NbCo4Ag (F-43m)

NbCo4Ag was derived from NbCo4Al (F-43m) by replacing Al by Ag.

Our DFT code relaxed the cell in PBEsol, with our DFT code's soft PAW datasets, plane waves to 420 eV, Gaussian smearing of 0.1 eV. A copy was also relaxed with the hybrid HSE06 (our DFT code), the machine-learned potential PET-OMat-S and r2SCAN (our DFT code).

Computing times, on virtual CPUs of a shared AMD EPYC server
Method | k-points | One run
PBEsol (our DFT code) | 11×11×11 | 45 s on 1 CPU
r2SCAN (our DFT code) | 11×11×11 | 54 s on 1 CPU
rMS-RPBEl (VASP) | 11×11×11 | not given
HSE06 (our DFT code) | 9×9×9 | 1.7 min on 16 CPUs
PET-OMat-S | n/a | under 1 s on 1 CPU
PBEsol+DMFT (w2dynamics) | 16×16×16 | not given
One run is the wall time to compute the 6-atom cell from scratch, at fixed geometry with those k-points, plus any analysis of its bands, orbitals and charges, which differs between methods. DMFT's k-points and times are for primitive cells, which can have fewer atoms, and one run covers its bands and all the iterations of its loop.

HSE06 tends to make a metal's bands too wide and its moments too large, so a GGA is often nearer to measurement. The density of states is a broadened average over interpolated bands, and can be 20% or more from the value at the Fermi level itself. Bulk NbCo4Ag was computed with parallel spins. At its relaxed geometry under PBEsol, one antiparallel start ends about 20 meV per magnetic atom higher, and no other order was tried.

Property | PBEsol | HSE06 | PET-OMat-S | r2SCAN
Formation energy (eV/atom) | −0.016 | n/a | 0.020 | n/a
Spin moment per atom (μB) | 0.51 | 1.01 | n/a | 0.97
Volume per atom (Å³) | 12.19 | n/a | 12.80 | n/a
Bulk modulus (GPa) | 213 | n/a | 170 | n/a
Density of states at E_F (states/eV per atom) | 1.41 | 0.60 | n/a | 1.02
Shear modulus (GPa) | 96 | n/a | 71 | n/a

It has no band gap in PBEsol, and the states at the Fermi level are mainly Co d. It has none in HSE06 either. Dynamical mean-field theory (PBEsol+DMFT in w2dynamics; U = 7.3 eV and J = 0.88 eV on Co d; U = 3 eV and J = 0.48 eV on Nb d) describes the paramagnet at 600 K. Such results depend on U and J. The paramagnet is a Fermi liquid. It has a mass enhancement of 1.7 and no large unscreened d moment.

At 0 K, PBEsol finds no imaginary vibration at the zone centre, though r2SCAN finds it unstable, with imaginary vibration at the zone centre (down to 117i cm⁻¹).

The crystal is cubic (F-43m). Its primitive cell in extended XYZ format, in Å:
6
Lattice="3.3196 -2.3473 -2.3473 0 0 -4.6946 3.3196 2.3473 -2.3473" pbc="T T T"
Ag 4.979 0 -7.042
Co 2.49 0 -5.868
Co 4.149 1.173 -4.695
Co 2.49 0 -3.522
Co 4.149 -1.173 -4.695
Nb 0 0 0